Mg6S5Te (R3)

Mg6S5Te was built from Zn6S5Te (R3; itself made from ZnS by substitution) by replacing Zn by Mg.

How was it computed?
We optimised the atoms and lattice with plane-wave r2SCAN in VASP, keeping the symmetry. We then ran the hybrid HSE06 (VASP) on the result. For comparison we relaxed it with PBEsol (VASP) and the machine-learned potential PET-OMat-S.

Computing times, on virtual CPUs of a shared AMD EPYC server
Method | k-points | One run
r2SCAN (VASP) | 5×5×5 | not given
r2SCAN (GPAW) | 5×5×5 | 15 min on 8 CPUs
PBEsol (VASP) | 5×5×5 | not given
HLE17 (VASP) | 5×5×5 | not given
B3LYP (VASP) | 3×3×3 | not given
HSE06 (VASP) | 3×3×3 | not given
HSE06+BSE (VASP) | 5×5×5 | not given
PET-OMat-S | n/a | 1.6 s on 1 CPU
One run is the wall time to compute the 12-atom cell from scratch, at fixed geometry with those k-points, plus any analysis of its bands, orbitals and charges, which differs between methods. The time of a method with +BSE in its name includes its semilocal bands and screening, but not the run whose gap it borrows.

Spin-orbit coupling is left out of the properties listed below, though the crystal holds Te. The formation energy's elemental references include the S8 molecule.

Where are the atoms?
The crystal is trigonal (R3). Its primitive cell in extended XYZ format, in Å:
12
Lattice="3.5589 2.0547 6.601 -3.5589 2.0547 6.601 0 -4.1095 6.601" pbc="T T T"
S 2.408 -0.046 12.401
S 0 0 2.548
S -1.164 2.108 12.401
S 0 0 15.584
S -1.244 -2.062 12.401
Mg 0 0 6.396
Mg 2.601 -0.041 9.953
Mg 0 0 0.071
Mg -1.265 2.273 9.953
Mg 0 0 13.074
Mg -1.336 -2.232 9.953
Te 0 0 9.13

What does the calculation predict?
Property | r2SCAN | HSE06 | PBEsol | PET-OMat-S
Band gap (eV) | 3.37 | 3.68 | 2.60 | n/a
Formation energy (eV/atom) | −1.535 | n/a | −1.300 | −1.313
Volume per atom (Å³) | 24.13 | n/a | 24.00 | 24.67
Bulk modulus (GPa) | n/a | n/a | n/a | 49
Harmonic-mean electron mass (m_e) | 0.267 | n/a | 0.239 | n/a
Harmonic-mean hole mass (m_e) | 0.96 | n/a | 0.85 | n/a

In r2SCAN the gap is direct; the valence edge is mainly Te p and S p; the conduction edge is mainly S s and Mg s. Excitons were added by the Bethe-Salpeter equation (HSE06+BSE, in VASP), on r2SCAN bands moved rigidly to the gap of HSE06. The equation's k-mesh and limited bands can put its refractive index 5% off, or 10% near the absorption edge. HSE06's gap is often 1 to 3 eV too narrow in a wide-gap crystal, and about 1 eV in a thin film, which puts the excitons too low by as much, and an index up to 15% too high. In HSE06+BSE, the mean refractive index at 589 nm is 2.29.

What is known of its stability?
At 0 K, PET-OMat-S finds no imaginary vibration at the zone centre.